Orthorhombic SrAgZn2Al from first principles

The starting structure is a calculated one from the Alexandria database (agm005004207).

r2SCAN: meta-GGA DFT (our DFT code), gave the structure
PBEsol: plane-wave DFT (our DFT code), relaxed for itself

Computing times, on virtual CPUs of a shared AMD EPYC server
Method | k-points | One run
r2SCAN (our DFT code) | 9×9×9 | 93 s on 1 CPU
r2SCAN (VASP) | 9×9×9 | not given
PBEsol (our DFT code) | 9×9×9 | 58 s on 1 CPU
SCAN (VASP) | 9×9×9 | not given
HSE06 (our DFT code) | 7×7×7 | 66 s on 4 CPUs
HISS (our DFT code) | 7×7×7 | 74 s on 4 CPUs
One run is the wall time to compute the 5-atom cell from scratch, at fixed geometry with those k-points, plus any analysis of its bands, orbitals and charges, which differs between methods.

The plasma energy is the unscreened one, from the bands' slopes on the Fermi surface, which was sampled on a fine grid of its own, and not on the k-mesh. It is not the plasmon's energy, which is shifted by transitions between bands. Among metals that have been measured, Drude fits to optical data mostly come within 10% of such values for simple and noble metals. They are up to about 40% lower for transition metals and their compounds, and lower still for strongly correlated ones. The mean over directions is a root mean square. The product ρλ of resistivity and mean free path follows from the Fermi surface alone, which was sampled on a fine grid of its own, and not on the k-mesh. It assumes one mean free path λ for all electrons, and gives neither ρ nor λ by itself. The smaller it is, the less resistivity a thin film's or wire's surfaces add. As a guide to real films it is rough: among metals that have been measured, fits to resistivity against thickness match it for some, and are larger for most, at times tenfold. The mean over directions is a harmonic one.

{"space_group": "Imm2 (No. 44)", "abc_angstrom": [4.355, 4.359, 11.117], "angles": [90, 90, 90], "sites": [["Al", "2b", 0, 0.5, 0.2542], ["Zn", "2a", 0, 0, 0.3798], ["Zn", "2b", 0.5, 0, 0.2587], ["Sr", "2a", 0, 0, 0.0005], ["Ag", "2a", 0, 0, 0.6205]]}

At 0 K, the machine-learned potential MACE-MPA-0 finds no imaginary vibration in a supercell of 40 atoms.

Property | r2SCAN | PBEsol
Formation energy (eV/atom) | −0.241 | −0.225
Volume per atom (Å³) | 21.10 | 20.53
Drude plasma energy (mean over directions), in eV | 5.80 | 5.90
Resistivity times mean free path, ρλ (mean over directions), in 10⁻¹⁶ Ω m² | 11.6 | 11.0

It has no band gap in r2SCAN. It has none in HSE06 or HISS either.